Relaxed structures: As2FeAlO6

One point defect at a time was put into As2FeAlO6: As-on-Fe antisite; O interstitial. The perfect cell has 40 atoms. Its lattice was held, and the atoms relaxed.

A neutral As-on-Fe antisite in As2FeAlO6 (R3m), 40-atom cell, spin-polarized, relaxed in PBEsol (VASP):
{"group": "R3m", "cell": {"a": 10.842, "c": 14.25}, "sites": [["Al", "3a", 0, 0, 0.2835], ["Al", "9b", 0.0032, 0.5016, 0.2835], ["As", "3a", 0, 0, 0.4703], ["As", "3a", 0, 0, 0.776], ["As", "3a", 0, 0, 0.9729], ["As", "9b", 0.0015, 0.5008, 0.9688], ["As", "9b", 0.167, 0.334, 0.8049], ["Fe", "9b", 0.1672, 0.3344, 0.1119], ["O", "9b", 0.0874, 0.1748, 0.2254], ["O", "9b", 0.0919, 0.1839, 0.7156], ["O", "9b", 0.1501, 0.0751, 0.3872], ["O", "9b", 0.1609, 0.0805, 0.8994], ["O", "18c", 0.0878, 0.4111, 0.2253], ["O", "18c", 0.0897, 0.4063, 0.7232]]}

A neutral O interstitial in As2FeAlO6 (R3m), 40-atom cell, spin-polarized, relaxed in PBEsol (VASP):
{"group": "R3m", "cell": {"a": 10.842, "c": 14.25}, "sites": [["Al", "3a", 0, 0, 0.2822], ["Al", "9b", 0.0045, 0.5023, 0.2867], ["As", "3a", 0, 0, 0.4711], ["As", "3a", 0, 0, 0.9633], ["As", "9b", 0.1673, 0.3345, 0.3048], ["As", "9b", 0.1688, 0.3376, 0.8059], ["Fe", "3a", 0, 0, 0.7748], ["Fe", "9b", 0.0009, 0.5004, 0.7795], ["O", "3a", 0, 0, 0.0775], ["O", "9b", 0.0891, 0.1782, 0.228], ["O", "9b", 0.0913, 0.1825, 0.7237], ["O", "9b", 0.1509, 0.0755, 0.3886], ["O", "9b", 0.1588, 0.0794, 0.8969], ["O", "18c", 0.0861, 0.4024, 0.7221], ["O", "18c", 0.0887, 0.4131, 0.2274]]}
